Crystal record: Rb2CuBiCl6 (P-3m1)

The starting structure is that of RbNiBr3 (P6_3/mmc), with Ni replaced by equal parts of Cu and Bi and Br replaced by Cl in one ordered arrangement.

The geometry is from PBEsol (GPAW, 550 eV cutoff) under symmetry constraints. Values from the machine-learned potential PET-OMat-S follow a separate relaxation.

Computing times, on virtual CPUs of a shared server
Method | k-points | One run
PBEsol (GPAW) | 5×5×5 | 3 min on 2 CPUs
PET-OMat-S | n/a | under 1 s on 1 CPU
One run is the wall time to compute the 10-atom cell from scratch, at fixed geometry with those k-points, plus any analysis of its bands, orbitals and charges, which differs between methods.

A machine-learned potential finds that this structure, once disturbed, distorts and gains at least 51 meV per atom. Spin-orbit coupling is left out of the properties listed below, though the crystal holds Bi. In PBEsol, the conduction edge lies off the points of symmetry and was only roughly located, which at times puts the electron mass 10% or more off.

Trigonal, P-3m1 (No. 164), with a = 7.210 Å, c = 6.198 Å
Cl 6i (0.1697, 0.3393, 0.232)
Cu 1a (0, 0, 0)
Rb 2d (2/3, 1/3, 0.225)
Bi 1b (0, 0, 1/2)

At 0 K, PET-OMat-S finds it unstable, with imaginary vibration at the zone centre (down to 55i cm⁻¹).

Method | Band gap (eV) | Formation energy (eV/atom) | Volume per atom (Å³) | Harmonic-mean electron mass (m_e)
PBEsol | 1.94 | −1.305 | 27.90 | 0.621
PET-OMat-S | n/a | −1.414 | 30.50 | n/a

In PBEsol the gap is direct; the valence edge is mainly Cu d; the conduction edge is mainly Bi p and Cl p.